Relaxed structures: C10H6S2

Hydrostatic pressure was applied to C10H6S2. The atoms and the lattice relaxed at each pressure.

C10H6S2 (P-1), relaxed in r2SCAN+D3(BJ):
{"group": "P-1", "cell": {"a": 5.721, "b": 7.578, "c": 9.483, "alpha": 98.08, "beta": 100.39, "gamma": 91.86}, "sites": [["C", "2i", 0.0768, 0.3435, 0.6489], ["C", "2i", 0.1002, 0.5175, 0.1449], ["C", "2i", 0.1282, 0.4162, 0.899], ["C", "2i", 0.2238, 0.337, 0.7771], ["C", "2i", 0.2288, 0.4348, 0.0464], ["C", "2i", 0.2715, 0.9061, 0.9746], ["C", "2i", 0.2752, 0.0107, 0.2424], ["C", "2i", 0.3714, 0.9956, 0.1123], ["C", "2i", 0.4003, 0.9122, 0.8648], ["C", "2i", 0.4218, 0.1092, 0.3568], ["H", "2i", 0.0992, 0.8345, 0.9556], ["H", "2i", 0.1046, 0.9499, 0.2492], ["H", "2i", 0.1059, 0.2961, 0.5412], ["H", "2i", 0.3948, 0.1399, 0.467], ["H", "2i", 0.395, 0.2788, 0.7861], ["H", "2i", 0.4018, 0.3854, 0.0813], ["S", "2i", 0.1848, 0.555, 0.3328], ["S", "2i", 0.3163, 0.8118, 0.6855]]}

C10H6S2 (P-1), at 1 GPa, relaxed in r2SCAN+D3(BJ):
{"group": "P-1", "cell": {"a": 5.629, "b": 7.299, "c": 9.353, "alpha": 98.17, "beta": 100.06, "gamma": 91.56}, "sites": [["C", "2i", 0.0758, 0.3415, 0.6428], ["C", "2i", 0.1038, 0.5185, 0.1461], ["C", "2i", 0.1304, 0.4152, 0.8961], ["C", "2i", 0.2273, 0.3352, 0.7714], ["C", "2i", 0.2344, 0.4348, 0.0448], ["C", "2i", 0.2663, 0.9063, 0.9738], ["C", "2i", 0.2697, 0.012, 0.2456], ["C", "2i", 0.3684, 0.9959, 0.1137], ["C", "2i", 0.398, 0.9123, 0.8627], ["C", "2i", 0.4197, 0.1109, 0.3618], ["H", "2i", 0.0902, 0.8348, 0.9541], ["H", "2i", 0.0952, 0.9518, 0.2523], ["H", "2i", 0.1046, 0.2941, 0.5331], ["H", "2i", 0.3927, 0.1422, 0.4736], ["H", "2i", 0.4026, 0.2769, 0.7786], ["H", "2i", 0.4116, 0.3851, 0.0784], ["S", "2i", 0.1916, 0.5562, 0.336], ["S", "2i", 0.3124, 0.8112, 0.6808]]}

C10H6S2 (P-1), at 1 GPa, relaxed in rVV10:
{"group": "P-1", "cell": {"a": 5.627, "b": 7.335, "c": 9.373, "alpha": 98.07, "beta": 99.9, "gamma": 91.46}, "sites": [["C", "2i", 0.0767, 0.3409, 0.6413], ["C", "2i", 0.1043, 0.518, 0.1465], ["C", "2i", 0.1307, 0.4147, 0.8955], ["C", "2i", 0.2284, 0.3343, 0.7703], ["C", "2i", 0.2352, 0.4337, 0.0445], ["C", "2i", 0.2659, 0.9057, 0.9747], ["C", "2i", 0.269, 0.0123, 0.2473], ["C", "2i", 0.3682, 0.9961, 0.1148], ["C", "2i", 0.3979, 0.9115, 0.8627], ["C", "2i", 0.4189, 0.1119, 0.3634], ["H", "2i", 0.0891, 0.8337, 0.9556], ["H", "2i", 0.0939, 0.9517, 0.2546], ["H", "2i", 0.1061, 0.2934, 0.5312], ["H", "2i", 0.3917, 0.1431, 0.4758], ["H", "2i", 0.4048, 0.2755, 0.7776], ["H", "2i", 0.4134, 0.3835, 0.078], ["S", "2i", 0.1932, 0.5553, 0.3375], ["S", "2i", 0.3113, 0.8092, 0.6801]]}

C10H6S2 (P-1), at 2 GPa, relaxed in r2SCAN+D3(BJ):
{"group": "P-1", "cell": {"a": 5.559, "b": 7.128, "c": 9.276, "alpha": 98.2, "beta": 100.01, "gamma": 91.49}, "sites": [["C", "2i", 0.0771, 0.3404, 0.6397], ["C", "2i", 0.1054, 0.5188, 0.1471], ["C", "2i", 0.1325, 0.4146, 0.895], ["C", "2i", 0.2311, 0.3341, 0.769], ["C", "2i", 0.2381, 0.4345, 0.0447], ["C", "2i", 0.2626, 0.9057, 0.9729], ["C", "2i", 0.2657, 0.0117, 0.2469], ["C", "2i", 0.3662, 0.9955, 0.1143], ["C", "2i", 0.3965, 0.9123, 0.8612], ["C", "2i", 0.4179, 0.1112, 0.3644], ["H", "2i", 0.0839, 0.8336, 0.9525], ["H", "2i", 0.0884, 0.9511, 0.2533], ["H", "2i", 0.1064, 0.293, 0.5291], ["H", "2i", 0.3908, 0.1425, 0.4773], ["H", "2i", 0.4092, 0.2755, 0.7758], ["H", "2i", 0.418, 0.3847, 0.0783], ["S", "2i", 0.1944, 0.5566, 0.3384], ["S", "2i", 0.3099, 0.8107, 0.6778]]}

C10H6S2 (P-1), at 2 GPa, relaxed in rVV10:
{"group": "P-1", "cell": {"a": 5.563, "b": 7.166, "c": 9.306, "alpha": 98.15, "beta": 99.81, "gamma": 91.41}, "sites": [["C", "2i", 0.0777, 0.3402, 0.6384], ["C", "2i", 0.1057, 0.518, 0.1472], ["C", "2i", 0.1327, 0.4143, 0.8943], ["C", "2i", 0.2318, 0.3336, 0.7679], ["C", "2i", 0.2386, 0.4335, 0.0441], ["C", "2i", 0.2623, 0.9052, 0.9739], ["C", "2i", 0.2655, 0.0121, 0.2486], ["C", "2i", 0.3663, 0.9957, 0.1153], ["C", "2i", 0.3962, 0.9116, 0.8614], ["C", "2i", 0.4178, 0.1122, 0.3659], ["H", "2i", 0.083, 0.8329, 0.9541], ["H", "2i", 0.0877, 0.9515, 0.2557], ["H", "2i", 0.1074, 0.2927, 0.5274], ["H", "2i", 0.3906, 0.1434, 0.4791], ["H", "2i", 0.4108, 0.2747, 0.7745], ["H", "2i", 0.4192, 0.3832, 0.0773], ["S", "2i", 0.1959, 0.5554, 0.3394], ["S", "2i", 0.3084, 0.809, 0.6773]]}

C10H6S2 (P-1), at 3 GPa, relaxed in r2SCAN+D3(BJ):
{"group": "P-1", "cell": {"a": 5.51, "b": 6.998, "c": 9.207, "alpha": 98.06, "beta": 99.98, "gamma": 91.4}, "sites": [["C", "2i", 0.0776, 0.339, 0.6374], ["C", "2i", 0.1067, 0.5193, 0.148], ["C", "2i", 0.134, 0.414, 0.8942], ["C", "2i", 0.2337, 0.3331, 0.7673], ["C", "2i", 0.2409, 0.4345, 0.0447], ["C", "2i", 0.26, 0.9055, 0.9727], ["C", "2i", 0.2634, 0.0125, 0.2485], ["C", "2i", 0.3649, 0.9957, 0.115], ["C", "2i", 0.3951, 0.9121, 0.8604], ["C", "2i", 0.4177, 0.1126, 0.3667], ["H", "2i", 0.0794, 0.8332, 0.9522], ["H", "2i", 0.0843, 0.952, 0.2551], ["H", "2i", 0.107, 0.2914, 0.526], ["H", "2i", 0.391, 0.1442, 0.4804], ["H", "2i", 0.414, 0.2745, 0.7737], ["H", "2i", 0.4229, 0.3849, 0.0784], ["S", "2i", 0.197, 0.5576, 0.3403], ["S", "2i", 0.3074, 0.8098, 0.6759]]}

C10H6S2 (P-1), at 3 GPa, relaxed in rVV10:
{"group": "P-1", "cell": {"a": 5.519, "b": 7.039, "c": 9.239, "alpha": 97.9, "beta": 99.83, "gamma": 91.38}, "sites": [["C", "2i", 0.0779, 0.3387, 0.6365], ["C", "2i", 0.1069, 0.5186, 0.1481], ["C", "2i", 0.1341, 0.4139, 0.8937], ["C", "2i", 0.2341, 0.3328, 0.7666], ["C", "2i", 0.2412, 0.4338, 0.0444], ["C", "2i", 0.2597, 0.9053, 0.9738], ["C", "2i", 0.2636, 0.0132, 0.25], ["C", "2i", 0.3651, 0.996, 0.116], ["C", "2i", 0.3948, 0.9115, 0.8607], ["C", "2i", 0.4179, 0.1137, 0.3679], ["H", "2i", 0.0786, 0.8328, 0.9539], ["H", "2i", 0.0838, 0.9527, 0.2573], ["H", "2i", 0.1079, 0.2909, 0.5249], ["H", "2i", 0.3912, 0.1453, 0.4819], ["H", "2i", 0.4151, 0.2741, 0.7731], ["H", "2i", 0.4239, 0.3836, 0.0778], ["S", "2i", 0.1984, 0.5566, 0.3413], ["S", "2i", 0.3054, 0.8084, 0.6757]]}

C10H6S2 (P-1), at 4 GPa, relaxed in r2SCAN+D3(BJ):
{"group": "P-1", "cell": {"a": 5.468, "b": 6.891, "c": 9.155, "alpha": 97.99, "beta": 99.97, "gamma": 91.3}, "sites": [["C", "2i", 0.0778, 0.3381, 0.6355], ["C", "2i", 0.1079, 0.5196, 0.1486], ["C", "2i", 0.1352, 0.4136, 0.8935], ["C", "2i", 0.2358, 0.3325, 0.7658], ["C", "2i", 0.2432, 0.4345, 0.0447], ["C", "2i", 0.2578, 0.9052, 0.9724], ["C", "2i", 0.2614, 0.0128, 0.2496], ["C", "2i", 0.3638, 0.9956, 0.1155], ["C", "2i", 0.3941, 0.912, 0.8596], ["C", "2i", 0.4172, 0.1133, 0.3684], ["H", "2i", 0.0758, 0.8325, 0.9516], ["H", "2i", 0.0806, 0.9522, 0.2562], ["H", "2i", 0.1073, 0.2905, 0.5235], ["H", "2i", 0.3908, 0.1451, 0.4827], ["H", "2i", 0.4178, 0.2739, 0.7719], ["H", "2i", 0.4271, 0.3848, 0.0783], ["S", "2i", 0.1993, 0.558, 0.3418], ["S", "2i", 0.3055, 0.8094, 0.6743]]}

C10H6S2 (P-1), at 4 GPa, relaxed in rVV10:
{"group": "P-1", "cell": {"a": 5.481, "b": 6.933, "c": 9.188, "alpha": 97.77, "beta": 99.86, "gamma": 91.31}, "sites": [["C", "2i", 0.078, 0.3378, 0.6348], ["C", "2i", 0.1081, 0.519, 0.1487], ["C", "2i", 0.1352, 0.4136, 0.8931], ["C", "2i", 0.236, 0.3322, 0.7654], ["C", "2i", 0.2435, 0.4339, 0.0444], ["C", "2i", 0.2576, 0.905, 0.9735], ["C", "2i", 0.2616, 0.0135, 0.2509], ["C", "2i", 0.364, 0.9959, 0.1163], ["C", "2i", 0.3938, 0.9115, 0.86], ["C", "2i", 0.4175, 0.1144, 0.3694], ["H", "2i", 0.075, 0.8323, 0.9532], ["H", "2i", 0.0803, 0.9531, 0.2582], ["H", "2i", 0.108, 0.29, 0.5227], ["H", "2i", 0.391, 0.1462, 0.4839], ["H", "2i", 0.4187, 0.2736, 0.7717], ["H", "2i", 0.4279, 0.3839, 0.0779], ["S", "2i", 0.2008, 0.5572, 0.3427], ["S", "2i", 0.3036, 0.8081, 0.6742]]}
